Relaxed structures: PbSe2

In PbSe2, one Se atom in 16 was replaced by P, S or As. All runs used one cell of 24 atoms, in which the atoms and the lattice relaxed.

PbSe2 (I4/mcm), relaxed in vdW-DF3-opt2 (Quantum ESPRESSO):
{"group": "I4/mcm", "cell": {"a": 6.446, "c": 7.785}, "sites": [["Pb", "4a", 0, 0, 0.25], ["Se", "8h", 0.1322, 0.3678, 0.5]]}

PbSe2 (I4/mcm), relaxed in r2SCAN+rVV10 (VASP):
{"group": "I4/mcm", "cell": {"a": 6.435, "c": 7.717}, "sites": [["Pb", "4a", 0, 0, 0.25], ["Se", "8h", 0.1306, 0.3694, 0.5]]}

PbSe2 (I4/mcm), relaxed in HISS (our DFT code):
{"group": "I4/mcm", "cell": {"a": 6.435, "c": 7.783}, "sites": [["Pb", "4a", 0, 0, 0.25], ["Se", "8h", 0.1289, 0.3711, 0.5]]}

P substituting for Se in PbSe2 (I4/mcm), 1 in 16, relaxed in r2SCAN (our DFT code):
{"group": "Imm2", "cell": {"a": 9.049, "b": 15.692, "c": 9.157}, "sites": [["P", "2b", 0, 0.5, 0.1378], ["Pb", "8e", 0.2336, 0.3805, 0.2405], ["Pb", "8e", 0.2476, 0.3734, 0.747], ["Se", "2a", 0, 0, 0.1236], ["Se", "2a", 0, 0, 0.8653], ["Se", "2b", 0, 0.5, 0.8903], ["Se", "4c", 0.1306, 0.5, 0.5085], ["Se", "4c", 0.131, 0, 0.4956], ["Se", "4d", 0, 0.2492, 0.6309], ["Se", "4d", 0, 0.2503, 0.3726], ["Se", "8e", 0.1307, 0.2515, 0.0044]]}

P substituting for Se in PbSe2 (I4/mcm), 1 in 16, relaxed in PBEsol (our DFT code):
{"group": "Imm2", "cell": {"a": 8.881, "b": 15.566, "c": 9.003}, "sites": [["P", "2b", 0, 0.5, 0.1414], ["Pb", "8e", 0.2362, 0.3796, 0.243], ["Pb", "8e", 0.2471, 0.3739, 0.7487], ["Se", "2a", 0, 0, 0.1255], ["Se", "2a", 0, 0, 0.861], ["Se", "2b", 0, 0.5, 0.8886], ["Se", "4c", 0.1337, 0.5, 0.5067], ["Se", "4c", 0.1344, 0, 0.4951], ["Se", "4d", 0, 0.2478, 0.6333], ["Se", "4d", 0, 0.2492, 0.369], ["Se", "8e", 0.134, 0.2501, 0.0022]]}

P substituting for Se in PbSe2 (I4/mcm), 1 in 16, relaxed in vdW-DF3-opt2 (Quantum ESPRESSO):
{"group": "Imm2", "cell": {"a": 8.994, "b": 15.649, "c": 9.106}, "sites": [["P", "2b", 0, 0.5, 0.1401], ["Pb", "8e", 0.236, 0.3795, 0.2427], ["Pb", "8e", 0.247, 0.3739, 0.7485], ["Se", "2a", 0, 0, 0.1261], ["Se", "2a", 0, 0, 0.8623], ["Se", "2b", 0, 0.5, 0.888], ["Se", "4c", 0.1331, 0.5, 0.5064], ["Se", "4c", 0.1338, 0, 0.4956], ["Se", "4d", 0, 0.2479, 0.6331], ["Se", "4d", 0, 0.2492, 0.3695], ["Se", "8e", 0.1334, 0.25, 0.0023]]}

P substituting for Se in PbSe2 (I4/mcm), 1 in 16, relaxed in HSE06 (our DFT code):
{"group": "Imm2", "cell": {"a": 9.013, "b": 15.75, "c": 9.104}, "sites": [["P", "2b", 0, 0.5, 0.1379], ["Pb", "8e", 0.2334, 0.3798, 0.2413], ["Pb", "8e", 0.2476, 0.3728, 0.7473], ["Se", "2a", 0, 0, 0.1243], ["Se", "2a", 0, 0, 0.8656], ["Se", "2b", 0, 0.5, 0.8895], ["Se", "4c", 0.1304, 0.5, 0.5072], ["Se", "4c", 0.1308, 0, 0.4961], ["Se", "4d", 0, 0.2497, 0.6309], ["Se", "4d", 0, 0.2505, 0.3719], ["Se", "8e", 0.1307, 0.2519, 0.004]]}

P substituting for Se in PbSe2 (I4/mcm), 1 in 16, relaxed in LDA (CP2K):
{"group": "Imm2", "cell": {"a": 8.797, "b": 15.355, "c": 8.915}, "sites": [["P", "2a", 0, 0, 0.8569], ["Pb", "8e", 0.2354, 0.1204, 0.758], ["Pb", "8e", 0.2472, 0.126, 0.2521], ["Se", "2a", 0, 0, 0.1123], ["Se", "2b", 0, 0.5, 0.1415], ["Se", "2b", 0, 0.5, 0.874], ["Se", "4c", 0.1353, 0, 0.4919], ["Se", "4c", 0.136, 0.5, 0.5053], ["Se", "4d", 0, 0.2504, 0.6317], ["Se", "4d", 0, 0.2518, 0.3643], ["Se", "8e", 0.1355, 0.2496, 0.9971]]}

S substituting for Se in PbSe2 (I4/mcm), 1 in 16, relaxed in r2SCAN (our DFT code):
{"group": "Imm2", "cell": {"a": 9.128, "b": 15.587, "c": 9.131}, "sites": [["Pb", "8e", 0.2461, 0.1234, 0.7524], ["Pb", "8e", 0.2496, 0.1254, 0.2501], ["S", "2a", 0, 0, 0.8705], ["Se", "2a", 0, 0, 0.1163], ["Se", "2b", 0, 0.5, 0.1322], ["Se", "2b", 0, 0.5, 0.8719], ["Se", "4c", 0.1299, 0, 0.4975], ["Se", "4c", 0.1302, 0.5, 0.5019], ["Se", "4d", 0, 0.2506, 0.6299], ["Se", "4d", 0, 0.2518, 0.3695], ["Se", "8e", 0.1302, 0.2512, 0.0004]]}

S substituting for Se in PbSe2 (I4/mcm), 1 in 16, relaxed in PBEsol (our DFT code):
{"group": "Imm2", "cell": {"a": 8.981, "b": 15.447, "c": 8.99}, "sites": [["Pb", "8e", 0.2458, 0.3768, 0.2477], ["Pb", "8e", 0.2493, 0.3746, 0.7499], ["S", "2b", 0, 0.5, 0.134], ["Se", "2a", 0, 0, 0.1295], ["Se", "2a", 0, 0, 0.8638], ["Se", "2b", 0, 0.5, 0.8836], ["Se", "4c", 0.1327, 0.5, 0.5034], ["Se", "4c", 0.133, 0, 0.4968], ["Se", "4d", 0, 0.2478, 0.6333], ["Se", "4d", 0, 0.2493, 0.3675], ["Se", "8e", 0.133, 0.2485, 0.9992]]}

S substituting for Se in PbSe2 (I4/mcm), 1 in 16, relaxed in vdW-DF3-opt2 (Quantum ESPRESSO):
{"group": "Imm2", "cell": {"a": 9.084, "b": 15.539, "c": 9.091}, "sites": [["Pb", "8e", 0.2457, 0.1232, 0.7525], ["Pb", "8e", 0.2493, 0.1254, 0.2501], ["S", "2a", 0, 0, 0.8669], ["Se", "2a", 0, 0, 0.117], ["Se", "2b", 0, 0.5, 0.1353], ["Se", "2b", 0, 0.5, 0.8703], ["Se", "4c", 0.1323, 0, 0.497], ["Se", "4c", 0.1326, 0.5, 0.5027], ["Se", "4d", 0, 0.2507, 0.6322], ["Se", "4d", 0, 0.2521, 0.367], ["Se", "8e", 0.1326, 0.2514, 0.0007]]}

S substituting for Se in PbSe2 (I4/mcm), 1 in 16, relaxed in HISS (our DFT code):
{"group": "Imm2", "cell": {"a": 9.071, "b": 15.534, "c": 9.074}, "sites": [["Pb", "8e", 0.2463, 0.3765, 0.2479], ["Pb", "8e", 0.2495, 0.3747, 0.7502], ["S", "2b", 0, 0.5, 0.1276], ["Se", "2a", 0, 0, 0.1276], ["Se", "2a", 0, 0, 0.8691], ["Se", "2b", 0, 0.5, 0.8836], ["Se", "4c", 0.129, 0.5, 0.5019], ["Se", "4c", 0.1293, 0, 0.4986], ["Se", "4d", 0, 0.2482, 0.6295], ["Se", "4d", 0, 0.2492, 0.371], ["Se", "8e", 0.1293, 0.2487, 0.9995]]}

S substituting for Se in PbSe2 (I4/mcm), 1 in 16, relaxed in HSE06 (our DFT code):
{"group": "Imm2", "cell": {"a": 9.093, "b": 15.612, "c": 9.097}, "sites": [["Pb", "8e", 0.2463, 0.3766, 0.2478], ["Pb", "8e", 0.2495, 0.3747, 0.7501], ["S", "2b", 0, 0.5, 0.1289], ["Se", "2a", 0, 0, 0.1281], ["Se", "2a", 0, 0, 0.868], ["Se", "2b", 0, 0.5, 0.8834], ["Se", "4c", 0.1298, 0.5, 0.5023], ["Se", "4c", 0.1301, 0, 0.4982], ["Se", "4d", 0, 0.2481, 0.6303], ["Se", "4d", 0, 0.2493, 0.3702], ["Se", "8e", 0.1301, 0.2486, 0.9995]]}

S substituting for Se in PbSe2 (I4/mcm), 1 in 16, relaxed in LDA (CP2K):
{"group": "Imm2", "cell": {"a": 8.907, "b": 15.195, "c": 8.904}, "sites": [["Pb", "8e", 0.2459, 0.3768, 0.2523], ["Pb", "8e", 0.2493, 0.3746, 0.7502], ["S", "2b", 0, 0.5, 0.3653], ["Se", "2a", 0, 0, 0.3688], ["Se", "2a", 0, 0, 0.6375], ["Se", "2b", 0, 0.5, 0.6182], ["Se", "4c", 0.134, 0.5, 0.9968], ["Se", "4c", 0.1344, 0, 0.003], ["Se", "4d", 0, 0.2478, 0.8652], ["Se", "4d", 0, 0.2493, 0.1339], ["Se", "8e", 0.1344, 0.2487, 0.5006]]}

As substituting for Se in PbSe2 (I4/mcm), 1 in 16, relaxed in r2SCAN (our DFT code):
{"group": "Imm2", "cell": {"a": 9.066, "b": 15.719, "c": 9.174}, "sites": [["As", "2b", 0, 0.5, 0.14], ["Pb", "8e", 0.2388, 0.3782, 0.2431], ["Pb", "8e", 0.2469, 0.3743, 0.748], ["Se", "2a", 0, 0, 0.125], ["Se", "2a", 0, 0, 0.8669], ["Se", "2b", 0, 0.5, 0.8799], ["Se", "4c", 0.1306, 0.5, 0.5058], ["Se", "4c", 0.131, 0, 0.497], ["Se", "4d", 0, 0.25, 0.6297], ["Se", "4d", 0, 0.2501, 0.3718], ["Se", "8e", 0.1306, 0.2519, 0.0038]]}

As substituting for Se in PbSe2 (I4/mcm), 1 in 16, relaxed in PBEsol (our DFT code):
{"group": "Imm2", "cell": {"a": 8.901, "b": 15.599, "c": 9.019}, "sites": [["As", "2a", 0, 0, 0.857], ["Pb", "8e", 0.2414, 0.1227, 0.7547], ["Pb", "8e", 0.247, 0.1253, 0.2507], ["Se", "2a", 0, 0, 0.1229], ["Se", "2b", 0, 0.5, 0.1367], ["Se", "2b", 0, 0.5, 0.8724], ["Se", "4c", 0.1336, 0, 0.4963], ["Se", "4c", 0.1346, 0.5, 0.5028], ["Se", "4d", 0, 0.2508, 0.632], ["Se", "4d", 0, 0.2509, 0.3681], ["Se", "8e", 0.1337, 0.2492, 0.9978]]}

As substituting for Se in PbSe2 (I4/mcm), 1 in 16, relaxed in vdW-DF3-opt2 (Quantum ESPRESSO):
{"group": "Imm2", "cell": {"a": 9.014, "b": 15.686, "c": 9.124}, "sites": [["As", "2b", 0, 0.5, 0.1425], ["Pb", "8e", 0.2412, 0.3772, 0.2452], ["Pb", "8e", 0.2468, 0.3747, 0.7492], ["Se", "2a", 0, 0, 0.1279], ["Se", "2a", 0, 0, 0.8643], ["Se", "2b", 0, 0.5, 0.8767], ["Se", "4c", 0.1331, 0.5, 0.5036], ["Se", "4c", 0.1339, 0, 0.4974], ["Se", "4d", 0, 0.2492, 0.6317], ["Se", "4d", 0, 0.2492, 0.3685], ["Se", "8e", 0.1332, 0.2507, 0.0022]]}

As substituting for Se in PbSe2 (I4/mcm), 1 in 16, relaxed in r2SCAN+rVV10 (VASP):
{"group": "Imm2", "cell": {"a": 9.006, "b": 15.527, "c": 9.112}, "sites": [["As", "2a", 0, 0, 0.8596], ["Pb", "8e", 0.2403, 0.1224, 0.7553], ["Pb", "8e", 0.247, 0.1254, 0.251], ["Se", "2a", 0, 0, 0.1215], ["Se", "2b", 0, 0.5, 0.1342], ["Se", "2b", 0, 0.5, 0.8741], ["Se", "4c", 0.1314, 0, 0.4954], ["Se", "4c", 0.132, 0.5, 0.5031], ["Se", "4d", 0, 0.2506, 0.6294], ["Se", "4d", 0, 0.2508, 0.3697], ["Se", "8e", 0.1314, 0.2493, 0.9975]]}

As substituting for Se in PbSe2 (I4/mcm), 1 in 16, relaxed in HSE06 (our DFT code):
{"group": "Imm2", "cell": {"a": 9.029, "b": 15.783, "c": 9.12}, "sites": [["As", "2b", 0, 0.5, 0.1406], ["Pb", "8e", 0.2387, 0.3773, 0.244], ["Pb", "8e", 0.247, 0.3737, 0.7481], ["Se", "2a", 0, 0, 0.1256], ["Se", "2a", 0, 0, 0.867], ["Se", "2b", 0, 0.5, 0.8792], ["Se", "4c", 0.1303, 0.5, 0.5043], ["Se", "4c", 0.1308, 0, 0.4973], ["Se", "4d", 0, 0.2505, 0.3711], ["Se", "4d", 0, 0.2506, 0.6298], ["Se", "8e", 0.1305, 0.2524, 0.0035]]}

As substituting for Se in PbSe2 (I4/mcm), 1 in 16, relaxed in LDA (CP2K):
{"group": "Imm2", "cell": {"a": 8.811, "b": 15.393, "c": 8.93}, "sites": [["As", "2b", 0, 0.5, 0.1464], ["Pb", "8e", 0.2403, 0.3774, 0.244], ["Pb", "8e", 0.2468, 0.3748, 0.7486], ["Se", "2a", 0, 0, 0.1283], ["Se", "2a", 0, 0, 0.8609], ["Se", "2b", 0, 0.5, 0.8771], ["Se", "4c", 0.1352, 0.5, 0.5049], ["Se", "4c", 0.1362, 0, 0.497], ["Se", "4d", 0, 0.2493, 0.6342], ["Se", "4d", 0, 0.2493, 0.3672], ["Se", "8e", 0.1353, 0.2508, 0.0026]]}
